Monoclinic BaBi2 from first principles

The starting structure is a calculated one, made by putting other elements into a structure from the Materials Project or the Crystallography Open Database and relaxing it with the learned potential PET-OMat.

How was it computed?
Structure relaxed by r2SCAN in our DFT code. Relaxed separately: PBEsol (our DFT code) and r2SCAN+SOC (our DFT code).

Computing times, on virtual CPUs of a shared AMD EPYC server
Method | k-points | One run
r2SCAN (our DFT code) | 7×8×4 | 1.7 min on 1 CPU
r2SCAN (GPAW) | 7×8×4 | not given
PBEsol (our DFT code) | 7×8×4 | 64 s on 1 CPU
r2SCAN+SOC (our DFT code) | 7×8×4 | 93 s on 2 CPUs
HSE06 (our DFT code) | 6×7×3 | 60 s on 4 CPUs
One run is the wall time to compute the 6-atom cell from scratch, at fixed geometry with those k-points, plus any analysis of its bands, orbitals and charges, which differs between methods.

The density of states is a broadened average over interpolated bands, and can be 20% or more from the value at the Fermi level itself.

Where are the atoms?
data_BaBi2
_symmetry_space_group_name_H-M 'P21/m'
_symmetry_Int_Tables_number 11
_cell_length_a 5.305
_cell_length_b 4.621
_cell_length_c 9.65
_cell_angle_alpha 90
_cell_angle_beta 102.52
_cell_angle_gamma 90
loop_
_atom_site_label
_atom_site_fract_x
_atom_site_fract_y
_atom_site_fract_z
Ba1 0.0848 0.75 0.209
Bi1 0.5455 0.25 0.1102
Bi2 0.3198 0.25 0.522

What does the calculation predict?
Property | Method and value
Formation energy (eV/atom) | r2SCAN gives −0.799, PBEsol gives −0.696, r2SCAN+SOC gives −0.805
Volume per atom (Å³) | r2SCAN gives 38.49, PBEsol gives 35.90, r2SCAN+SOC gives 38.53
Bulk modulus (GPa) | PBEsol gives 31
Density of states at E_F (states/eV per atom) | r2SCAN gives 0.15, PBEsol gives 0.26, r2SCAN+SOC gives 0.24
Shear modulus (GPa) | PBEsol gives 18
Debye temperature from elasticity (K) | PBEsol gives 146

It has no band gap in r2SCAN, and the states at the Fermi level are mainly Bi p. It has none in HSE06 either. BLYP in the program VASP disagrees on the volume per atom, giving 42.48 Å³.

What is known of its stability?
At 0 K, PBEsol finds no imaginary vibration at the zone centre.